Relaxed structures: Co2Ni2As3P

In Co2Ni2As3P at 20 GPa, every P atom was replaced by Sb or Bi. Each began in the structure of Co2Ni2As3P, and the atoms and the lattice relaxed at 20 GPa within its symmetry.

Co2Ni2SbAs3 (Pmm2), at 20 GPa, relaxed in PBEsol (VASP):
{"group": "Pmm2", "cell": {"a": 3.519, "b": 4.814, "c": 6.122}, "sites": [["As", "1a", 0, 0, 0.6596], ["As", "1b", 0, 0.5, 0.341], ["As", "1c", 0.5, 0, 0.1699], ["Co", "2h", 0.5, 0.2466, 0.4869], ["Ni", "2g", 0, 0.2441, 0.0143], ["Sb", "1d", 0.5, 0.5, 0.8271]]}

Co2Ni2BiAs3 (Pmm2), at 20 GPa, relaxed in PBEsol (VASP):
{"group": "Pmm2", "cell": {"a": 3.536, "b": 4.86, "c": 6.208}, "sites": [["As", "1a", 0, 0, 0.6561], ["As", "1b", 0, 0.5, 0.3412], ["As", "1c", 0.5, 0, 0.1706], ["Bi", "1d", 0.5, 0.5, 0.8252], ["Co", "2h", 0.5, 0.2452, 0.4795], ["Ni", "2g", 0, 0.2409, 0.0239]]}
